Relaxed structures: ScNiBi

Films of ScNiBi with (110) faces were cut to different thicknesses. Each has the bulk's composition, and bare surfaces. The in-plane lattice was held at the bulk's, and all atoms relaxed.

The (110) surface of ScNiBi (F-43m), 4.4 Å film, relaxed in r2SCAN:
6
Lattice="6.2096 0 0 0 4.3909 0 0 0 15.1793" pbc="T T F"
Bi 6.2 2.195 6.234
Ni 4.65 0 6.714
Sc 3.121 2.195 6.773
Sc 0.016 0 8.407
Ni 1.545 2.195 8.465
Bi 3.095 0 8.945

The (110) surface of ScNiBi (F-43m), 4.4 Å film, relaxed in PBEsol:
6
Lattice="6.1647 0 0 0 4.3591 0 0 0 15.1793" pbc="T T F"
Bi 6.156 2.18 6.254
Ni 4.616 0 6.711
Sc 3.098 2.18 6.759
Sc 0.016 0 8.42
Ni 1.534 2.18 8.469
Bi 3.074 0 8.925

The (110) surface of ScNiBi (F-43m), 6.5 Å film, relaxed in r2SCAN:
9
Lattice="6.2096 0 0 0 4.3909 0 0 0 17.3586" pbc="T T F"
Bi 0.047 2.195 6.27
Sc 3.174 2.195 6.601
Ni 4.666 0 6.672
Bi 2.974 0 8.679
Sc 6.103 0 8.679
Ni 1.54 2.195 8.679
Ni 4.666 0 10.687
Sc 3.174 2.195 10.758
Bi 0.047 2.195 11.089

The (110) surface of ScNiBi (F-43m), 6.5 Å film, relaxed in PBEsol:
9
Lattice="6.1647 0 0 0 4.3591 0 0 0 17.3586" pbc="T T F"
Bi 0.052 2.18 6.289
Sc 3.153 2.18 6.607
Ni 4.633 0 6.672
Bi 2.952 0 8.679
Sc 6.053 0 8.679
Ni 1.518 2.18 8.679
Ni 4.633 0 10.687
Sc 3.153 2.18 10.752
Bi 0.052 2.18 11.07

The (110) surface of ScNiBi (F-43m), 8.7 Å film, relaxed in r2SCAN:
12
Lattice="6.2096 0 0 0 4.3909 0 0 0 19.5379" pbc="T T F"
Bi 0.057 2.195 6.252
Sc 3.176 2.195 6.643
Ni 4.685 0 6.681
Sc 6.152 0 8.599
Ni 1.531 2.195 8.648
Bi 3.028 0 8.725
Bi 6.133 2.195 10.813
Ni 4.636 0 10.89
Sc 3.047 2.195 10.939
Sc 0.072 0 12.895
Ni 1.58 2.195 12.857
Bi 3.162 0 13.286

The (110) surface of ScNiBi (F-43m), 8.7 Å film, relaxed in PBEsol:
12
Lattice="6.1647 0 0 0 4.3591 0 0 0 19.5379" pbc="T T F"
Bi 0.059 2.18 6.282
Ni 4.651 0 6.692
Sc 3.154 2.18 6.653
Sc 6.106 0 8.615
Bi 3.008 0 8.731
Ni 1.516 2.18 8.65
Bi 6.09 2.18 10.807
Ni 4.599 0 10.888
Sc 3.023 2.18 10.923
Ni 1.569 2.18 12.846
Sc 0.072 0 12.885
Bi 3.141 0 13.256

The (110) surface of ScNiBi (F-43m), 10.9 Å film, relaxed in r2SCAN:
15
Lattice="6.2096 0 0 0 4.3909 0 0 0 21.7173" pbc="T T F"
Bi 0.074 2.195 6.249
Sc 3.198 2.195 6.615
Ni 4.701 0 6.669
Sc 6.145 0 8.617
Bi 3.025 0 8.691
Ni 1.541 2.195 8.651
Ni 4.603 0 10.859
Sc 3.079 2.195 10.859
Bi 6.177 2.195 10.859
Bi 3.025 0 13.027
Sc 6.145 0 13.101
Ni 1.541 2.195 13.066
Ni 4.701 0 15.048
Sc 3.198 2.195 15.102
Bi 0.074 2.195 15.468

The (110) surface of ScNiBi (F-43m), 10.9 Å film, relaxed in PBEsol:
15
Lattice="6.1647 0 0 0 4.3591 0 0 0 21.7173" pbc="T T F"
Bi 0.079 2.18 6.284
Sc 3.173 2.18 6.627
Ni 4.664 0 6.684
Sc 6.098 0 8.635
Bi 3.005 0 8.704
Ni 1.525 2.18 8.659
Ni 4.573 0 10.859
Sc 3.058 2.18 10.859
Bi 6.139 2.18 10.859
Bi 3.005 0 13.013
Sc 6.098 0 13.082
Ni 1.525 2.18 13.058
Ni 4.664 0 15.034
Sc 3.173 2.18 15.09
Bi 0.079 2.18 15.434
